Crystal record: HfTeSCl2 (Cm)

HfTeSCl2 was derived from HfS2Cl2 (C2/m) by replacing 50% of the S by Te in an ordered pattern.

Method
Structure relaxed by r2SCAN+D3(BJ) in the program VASP. Also run on that structure: the hybrid HSE06+D3(BJ) (VASP). Relaxed separately: rev-vdW-DF2 (VASP).

Computing times, on virtual CPUs of a shared Intel Xeon server
Method | k-points | One run
r2SCAN+D3(BJ) (VASP) | 7×7×6 | 2.9 min on 6 CPUs
rev-vdW-DF2 (VASP) | 7×7×6 | 2.2 min on 6 CPUs
r2SCAN (VASP) | 7×7×6 | 6.4 min on 4 CPUs
v2-sregTM (VASP) | 7×7×6 | 3.2 min on 4 CPUs
B1WC (VASP) | 3×3×3 | 6 min on 16 CPUs
HSE06+D3(BJ) (VASP) | 4×4×3 | 16 min on 16 CPUs
One run is the wall time to compute the 10-atom cell from scratch, at fixed geometry with those k-points, plus any analysis of its bands, orbitals and charges, which differs between methods. Semilocal runs correct the energies, forces and stresses of B1WC (VASP) for a coarse k-mesh, and a single run's time leaves them out.

Spin-orbit coupling is left out of the properties listed below, though the crystal holds Te. The formation energy's elemental references include the S8 molecule. Optical values are for the mean permittivity over polarisations, from direct transitions, broadened by 0.1 eV or more, and lack excitons, local fields and phonons. They have a k-mesh of their own (10×10×8), which can leave them a few per cent off. For HSE06+D3(BJ) they come from the transitions of r2SCAN+D3(BJ), all moved by the difference between the direct gaps, which can jump by a few tenths of an eV where that gap changes its k-point or its bands. The onset of absorption is not the band gap. In tests on known crystals, it was typically 23% too low in PBEsol and 8% too low in r2SCAN, but 9% too high with the hybrid HSE06. In tests on transparent crystals, the index at 589 nm was typically 11% too high in PBEsol and 6% too high in r2SCAN, and 3 or 4% off with the hybrid HSE06.

Properties
Property | r2SCAN+D3(BJ) | HSE06+D3(BJ) | rev-vdW-DF2
Band gap (eV) | 0.70 | 1.20 | 0.31
Formation energy (eV/atom) | −1.477 | n/a | −1.363
Volume per atom (Å³) | 25.46 | n/a | 25.23
Onset of strong absorption (10 per μm), in eV | 1.93 | 2.39 | 1.63
Reflectance at 589 nm (%) | 27.4 | 24.5 | 26.8

In r2SCAN+D3(BJ) the gap is indirect; the valence edge is mainly Te p and Hf d; the conduction edge is mainly Te p and S p.

Stability
Its r2SCAN+D3(BJ) energy of mixing from HfS2Cl2 and HfTe2Cl2 in the C2/m structure is +4 meV/atom.

Structure
The crystal is monoclinic (Cm). Its primitive cell in POSCAR format:
HfTeSCl2
1.0
3.2067 -6.1162 0.0906
3.2067 6.1162 0.0906
-2.46 0 6.4202
Te S Cl Hf
2 2 4 2
Direct
0.1422 0.1422 0.3626
0.6258 0.6258 0.8658
0.8978 0.8978 0.6923
0.3198 0.3198 0.1037
0.0139 0.4505 0.7684
0.9913 0.5502 0.2236
0.5502 0.9913 0.2236
0.4505 0.0139 0.7684
0.8599 0.1485 0.9958
0.1485 0.8599 0.9958